Orthorhombic Ti2AuAg from first principles

Ti2AuAg was derived from Zr2AuAg (Pmma) by replacing Zr by Ti, then relaxing it anew from a structure of space group Pmm2.

Method
We optimised the atoms and lattice with plane-wave r2SCAN in VASP, keeping the symmetry. We then ran LDA (VASP) on the result. For comparison we relaxed it with PBEsol (GPAW) and the machine-learned potential MACE-MPA-0.

Computing times, on virtual CPUs of a shared AMD EPYC server
Method | k-points | One run
r2SCAN (VASP) | 14×8×8 | not given
r2SCAN (GPAW) | 14×8×8 | 8.2 min on 8 CPUs
PBEsol (GPAW) | 14×8×8 | 2.5 min on 8 CPUs
LDA (VASP) | 14×8×8 | not given
SCAN+rVV10 (VASP) | 14×8×8 | not given
MACE-MPA-0 | n/a | under 1 s on 1 CPU
One run is the wall time to compute the 4-atom cell from scratch, at fixed geometry with those k-points, plus any analysis of its bands, orbitals and charges, which differs between methods.

r2SCAN tends to overstate a metal's moments. The Fermi velocity is from interpolated bands, which at times puts it 10 to 20% too low. The density of states is a broadened average over interpolated bands, and can be 20% or more from the value at the Fermi level itself. Bulk Ti2AuAg (Pmm2) was computed with parallel spins. At its relaxed geometry under PBEsol, one antiparallel start ends within 15 meV per magnetic atom, so the true order is left open. That test may not hold for r2SCAN, which finds much larger moments.

Structure
The crystal is orthorhombic, Pmm2 (No. 25), with a = 2.960 Å, b = 4.626 Å, c = 4.968 Å. Its sites are Ti 1a (0, 0, 0.021), 1b (0, 1/2, 0.373); Ag 1c (1/2, 0, 0.526); Au 1d (1/2, 1/2, 0.869).

Stability
At 0 K, MACE-MPA-0 finds no imaginary vibration in a supercell of 64 atoms. In r2SCAN another structure, of space group Pmma, lies 46 meV/atom lower.

Properties
Property | r2SCAN | PBEsol | MACE-MPA-0 | LDA
Formation energy (eV/atom) | −0.230 | −0.200 | −0.145 | n/a
Spin moment per atom (μB) | 0.60 | 0.29 | n/a | 0.25
Volume per atom (Å³) | 17.01 | 16.35 | 17.07 | n/a
Bulk modulus (GPa) | n/a | n/a | 121 | n/a
Density of states at E_F (states/eV per atom) | 0.76 | 1.05 | n/a | 1.30
Mean Fermi velocity (10⁵ m/s) | 3.6 | 2.9 | n/a | 2.4

It has no band gap in r2SCAN, and the states at the Fermi level are mainly Ti d.